Ir2RuPtSi8 (Pmm2)

This crystal was modelled from CoNiSi4 (Pmmn; itself made from CoSi2 by substitution) by replacing 50% of the Ni by Ru in an ordered pattern, then replacing Ni by Pt, then replacing Co by Ir.

We optimised the atoms and lattice with plane-wave PBE, keeping the symmetry. For comparison we relaxed it with the machine-learned potential PET-OMat-S and r2SCAN.

Computing times, on virtual CPUs of a shared Intel Xeon (Granite Rapids) server
Method | k-points | One run
PBE | 8×6×4 | 3.5 min on 1 CPU
r2SCAN | 8×6×4 | 1.7 min on 1 CPU
PET-OMat-S | n/a | under 1 s on 1 CPU
One run is the wall time to compute the 12-atom cell from scratch, at fixed geometry with those k-points, plus any analysis of its bands, orbitals and charges, which differs between methods.

The density of states is a broadened average over interpolated bands, and can be 20% or more from the value at the Fermi level itself.

The crystal is orthorhombic (Pmm2). Its primitive cell in extended XYZ format, in Å:
12
Lattice="3.9936 0 0 0 5.7869 0 0 0 8.1395" pbc="T T T"
Si 0 1.445 3.094
Si 0 4.33 7.08
Si 1.997 4.296 5.113
Si 1.997 1.513 0.99
Si 0 1.456 7.08
Si 0 4.342 3.094
Si 1.997 4.274 0.99
Si 1.997 1.491 5.113
Ir 0 0 5.076
Ir 1.997 2.893 3.042
Ru 1.997 2.893 7.132
Pt 0 0 1.035

At 0 K, PET-OMat-S finds no imaginary vibration in a supercell of 48 atoms.

Property | PBE | PET-OMat-S | r2SCAN
Formation energy (eV/atom) | −0.440 | −0.455 | −0.460
Volume per atom (Å³) | 15.68 | 15.70 | 15.30
Bulk modulus (GPa) | n/a | 175 | n/a
Density of states within 0.4 eV of E_F (states/eV per atom) | 0.38 | n/a | 0.33

It has no band gap in PBE.